Relaxed structures: ScAgP2S6

Sheets with different numbers of (0001) layers were taken from layered ScAgP2S6, stacked as in the bulk. Each sheet stands free in vacuum, and its atoms and in-plane lattice relaxed.

ScAgP2S6 (P-31c), relaxed in PBE+D3(BJ) (VASP):
{"group": "P-31c", "cell": {"a": 6.12, "c": 12.645}, "sites": [["Ag", "2d", "1/3", "2/3", 0.75], ["P", "4f", "1/3", "2/3", 0.1624], ["S", "12i", 0.0279, 0.3359, 0.3825], ["Sc", "2a", 0, 0, 0.25]]}

ScAgP2S6 (P-31c), relaxed in LDA (CP2K):
{"group": "P-31c", "cell": {"a": 6.04, "c": 12.457}, "sites": [["Ag", "2d", "1/3", "2/3", 0.75], ["P", "4f", "1/3", "2/3", 0.1618], ["S", "12i", 0.0241, 0.3332, 0.3832], ["Sc", "2a", 0, 0, 0.25]]}

A sheet of ScAgP2S6 (P-31c), 1 layer, relaxed in PBE+D3(BJ) (VASP):
10
Lattice="6.1247 0 0 -3.0624 5.3041 0 0 0 16.3506" pbc="T T F"
S 0.853 1.781 6.492
S -1.946 3.675 6.492
S 1.093 5.152 6.492
P 0 3.536 7.065
Sc 0 0 8.175
Ag 3.062 1.768 8.175
P 0 3.536 9.285
S -0.853 1.781 9.859
S 1.946 3.675 9.859
S -1.093 5.152 9.859

A sheet of ScAgP2S6 (P-31c), 1 layer, relaxed in LDA (CP2K):
10
Lattice="6.0322 0 0 -3.0161 5.224 0 0 0 16.3506" pbc="T T F"
S 0.858 1.74 6.512
S -1.938 3.611 6.512
S 1.08 5.097 6.512
P 0 3.483 7.076
Sc 0 0 8.175
Ag 3.016 1.741 8.175
P 0 3.483 9.274
S -0.858 1.74 9.838
S 1.938 3.611 9.838
S -1.08 5.097 9.838

A sheet of ScAgP2S6 (P-31c), 2 layers, relaxed in PBE+D3(BJ) (VASP):
20
Lattice="6.1228 0 0 -3.0614 5.3025 0 0 0 22.6727" pbc="T T F"
S 0.869 1.786 6.481
S -1.949 3.657 6.481
S 1.081 5.162 6.481
P 0 3.535 7.043
Sc 0 0 8.149
Ag 3.061 1.767 8.261
P 0 3.535 9.262
S -0.839 1.776 9.842
S 1.943 3.688 9.842
S -1.104 5.141 9.842
S 4.165 0.161 12.831
S 1.118 1.615 12.831
S 3.901 3.526 12.831
P 3.061 1.767 13.411
Ag 0 3.535 14.412
Sc 0 0 14.524
P 3.061 1.767 15.63
S 1.981 0.141 16.191
S 5.011 1.645 16.191
S 2.193 3.517 16.191

A sheet of ScAgP2S6 (P-31c), 2 layers, relaxed in LDA (CP2K):
20
Lattice="6.036 0 0 -3.018 5.2273 0 0 0 22.6727" pbc="T T F"
S 0.866 1.743 6.563
S -1.941 3.605 6.563
S 1.075 5.106 6.563
P 0 3.485 7.116
Sc 0 0 8.222
Ag 3.018 1.742 8.271
P 0 3.485 9.314
S -0.853 1.74 9.886
S 1.938 3.619 9.886
S -1.085 5.097 9.886
S 4.103 0.131 12.787
S 1.08 1.609 12.787
S 3.871 3.488 12.787
P 3.018 1.742 13.359
Ag 0 3.485 14.402
Sc 0 0 14.45
P 3.018 1.742 15.557
S 1.943 0.121 16.109
S 4.959 1.622 16.109
S 2.152 3.484 16.109
